Crystal record: LiTlHfF6 (P312)

LiTlHfF6 was built from LiTlTiF6 (P312) by replacing Ti by Hf.

Our DFT code relaxed the cell in r2SCAN, with our DFT code's soft PAW datasets, plane waves to 500 eV, Gaussian smearing of 0.1 eV. A copy was also relaxed with the hybrid HSE06 (our DFT code) and PBEsol (our DFT code).

Computing times, on virtual CPUs of a shared AMD EPYC server
Method | k-points | One run
r2SCAN (our DFT code) | 7×7×6 | 74 s on 1 CPU
PBEsol (our DFT code) | 7×7×6 | 40 s on 1 CPU
r2SCAN+rVV10 (our DFT code) | 7×7×6 | 49 s on 1 CPU
mTASK (VASP) | 7×7×6 | not given
RS-DDH (our DFT code) | 4×4×3 | 71 s on 1 CPU
HSE06 (our DFT code) | 7×7×6 | 2.4 min on 6 CPUs
HSE06 (VASP) | 6×6×6 | not given
HSE06+BSE (VASP) | 6×6×5 | not given
One run is the wall time to compute the 9-atom cell from scratch, at fixed geometry with those k-points, plus any analysis of its bands, orbitals and charges, which differs between methods. HSE06 (VASP) takes its exact exchange from every second k-point along each axis. One run of RS-DDH (our DFT code) leaves out the run for its permittivity. The time of a method with +BSE in its name includes its semilocal bands and screening, but not the run whose gap it borrows.

Spin-orbit coupling is left out of the properties listed below, though the crystal holds Tl.

The crystal is trigonal (P312). Its primitive cell in POSCAR format:
LiTlHfF6
1.0
5.3953 0 0
-2.6977 4.6725 0
0 0 6.0571
Li F Hf Tl
1 6 1 1
Direct
0 0 0
0.3385 0.0517 0.8144
0.9483 0.2868 0.8144
0.7132 0.6615 0.8144
0.9483 0.6615 0.1856
0.7132 0.0517 0.1856
0.3385 0.2868 0.1856
0.6667 0.3333 0
0.3333 0.6667 0.5

Li has 6 F at 2.04 Å; Hf has 6 F at 2.00 Å; Tl has 6 F at 2.81 Å.

Property | r2SCAN | HSE06 | PBEsol
Band gap (eV) | 5.94 | 6.82 | 5.50
Formation energy (eV/atom) | −3.406 | −3.318 | −3.153
Volume per atom (Å³) | 16.97 | 17.72 | 16.98
Bulk modulus (GPa) | n/a | n/a | 27
Harmonic-mean electron mass (m_e) | 0.954 | n/a | 0.956
Harmonic-mean hole mass (m_e) | 1.42 | n/a | 1.30

In r2SCAN the gap is indirect; the valence edge is mainly Tl s and F p; the conduction edge is mainly Tl p. The hybrid RS-DDH in our DFT code disagrees on the band gap, giving 8.78 eV. Excitons were added by the Bethe-Salpeter equation (HSE06+BSE, in VASP), on PBEsol bands moved rigidly to the gap of HSE06. In tests, such excitons' binding energies lay up to 35% above those of published calculations. The ions are held still. In a polar crystal their screening weakens the real binding, at times severalfold if it is well under 1 eV. The equation's k-mesh and limited bands can put its refractive index 5% off, or 10% near the absorption edge. HSE06's gap is often 1 to 3 eV too narrow in a wide-gap crystal, and about 1 eV in a thin film, which puts the excitons too low by as much, and an index up to 15% too high. In HSE06+BSE, the lowest direct exciton's binding energy is 1.47 eV, the lowest bright exciton's energy is 5.51 eV and the mean refractive index at 589 nm is 1.68. The binding energy counts from the smallest direct gap, and that exciton is bright.

At 0 K, r2SCAN finds no imaginary vibration at the zone centre.